Relaxed structures: CrV2MoN4

The V and Cr atoms of CrV2MoN4 were arranged in different patterns on the sites that they share. All patterns used one cell of 16 atoms with 6 of these sites, and the atoms and the lattice relaxed.

CrV2MoN4 (P3m1), P3m1 order with 9% unlike pairs, relaxed in r2SCAN (VASP):
{"group": "P3m1", "cell": {"a": 2.755, "c": 10.707}, "sites": [["Cr", "1a", 0, 0, 0.2439], ["Mo", "1a", 0, 0, 0.4991], ["N", "1b", "1/3", "2/3", 0.6364], ["N", "1b", "1/3", "2/3", 0.8785], ["N", "1c", "2/3", "1/3", 0.1234], ["N", "1c", "2/3", "1/3", 0.3593], ["V", "1a", 0, 0, 0.0028], ["V", "1a", 0, 0, 0.7567]]}

CrV2MoN4 (P3m1), P3m1 order with 9% unlike pairs, relaxed in PBEsol (VASP):
{"group": "P3m1", "cell": {"a": 2.731, "c": 10.658}, "sites": [["Cr", "1a", 0, 0, 0.2441], ["Mo", "1a", 0, 0, 0.499], ["N", "1b", "1/3", "2/3", 0.6357], ["N", "1b", "1/3", "2/3", 0.8778], ["N", "1c", "2/3", "1/3", 0.125], ["N", "1c", "2/3", "1/3", 0.3597], ["V", "1a", 0, 0, 0.0024], ["V", "1a", 0, 0, 0.7563]]}

CrV2MoN4 (P-3m1), P-3m1 order with 18% unlike pairs, relaxed in r2SCAN (VASP):
{"group": "P-3m1", "cell": {"a": 2.755, "c": 10.692}, "sites": [["Cr", "1a", 0, 0, 0], ["Mo", "1b", 0, 0, 0.5], ["N", "2d", "1/3", "2/3", 0.1202], ["N", "2d", "1/3", "2/3", 0.3616], ["V", "2c", 0, 0, 0.2409]]}

CrV2MoN4 (P-3m1), P-3m1 order with 18% unlike pairs, relaxed in PBEsol (VASP):
{"group": "P-3m1", "cell": {"a": 2.734, "c": 10.63}, "sites": [["Cr", "1a", 0, 0, 0], ["Mo", "1b", 0, 0, 0.5], ["N", "2d", "1/3", "2/3", 0.1198], ["N", "2d", "1/3", "2/3", 0.362], ["V", "2c", 0, 0, 0.2412]]}

CrV2MoN4 (P-3m1), P-3m1 order with 9% unlike pairs, relaxed in PBEsol (VASP):
{"group": "P-3m1", "cell": {"a": 2.73, "c": 21.325}, "sites": [["Cr", "2c", 0, 0, 0.3726], ["Mo", "1a", 0, 0, 0], ["Mo", "1b", 0, 0, 0.5], ["N", "2d", "1/3", "2/3", 0.3134], ["N", "2d", "1/3", "2/3", 0.4309], ["N", "2d", "1/3", "2/3", 0.8103], ["N", "2d", "1/3", "2/3", 0.9312], ["V", "2c", 0, 0, 0.1289], ["V", "2c", 0, 0, 0.2519]]}

CrV2MoN4 (P3m1), P3m1 order with 4% unlike pairs, relaxed in r2SCAN (VASP):
{"group": "P3m1", "cell": {"a": 2.755, "c": 21.405}, "sites": [["Cr", "1a", 0, 0, 0.3803], ["Cr", "1a", 0, 0, 0.4985], ["Mo", "1a", 0, 0, 0.2523], ["Mo", "1a", 0, 0, 0.7482], ["N", "1b", "1/3", "2/3", 0.0624], ["N", "1b", "1/3", "2/3", 0.1835], ["N", "1b", "1/3", "2/3", 0.5587], ["N", "1b", "1/3", "2/3", 0.6792], ["N", "1c", "2/3", "1/3", 0.3219], ["N", "1c", "2/3", "1/3", 0.4392], ["N", "1c", "2/3", "1/3", 0.8175], ["N", "1c", "2/3", "1/3", 0.9385], ["V", "1a", 0, 0, 0.0004], ["V", "1a", 0, 0, 0.1234], ["V", "1a", 0, 0, 0.6188], ["V", "1a", 0, 0, 0.8773]]}

CrV2MoN4 (P3m1), P3m1 order with 4% unlike pairs, relaxed in PBEsol (VASP):
{"group": "P3m1", "cell": {"a": 2.732, "c": 21.291}, "sites": [["Cr", "1a", 0, 0, 0.3801], ["Cr", "1a", 0, 0, 0.4985], ["Mo", "1a", 0, 0, 0.2524], ["Mo", "1a", 0, 0, 0.7481], ["N", "1b", "1/3", "2/3", 0.0628], ["N", "1b", "1/3", "2/3", 0.1839], ["N", "1b", "1/3", "2/3", 0.5585], ["N", "1b", "1/3", "2/3", 0.6793], ["N", "1c", "2/3", "1/3", 0.322], ["N", "1c", "2/3", "1/3", 0.4392], ["N", "1c", "2/3", "1/3", 0.8171], ["N", "1c", "2/3", "1/3", 0.9381], ["V", "1a", 0, 0, 0.0004], ["V", "1a", 0, 0, 0.1235], ["V", "1a", 0, 0, 0.6189], ["V", "1a", 0, 0, 0.8772]]}
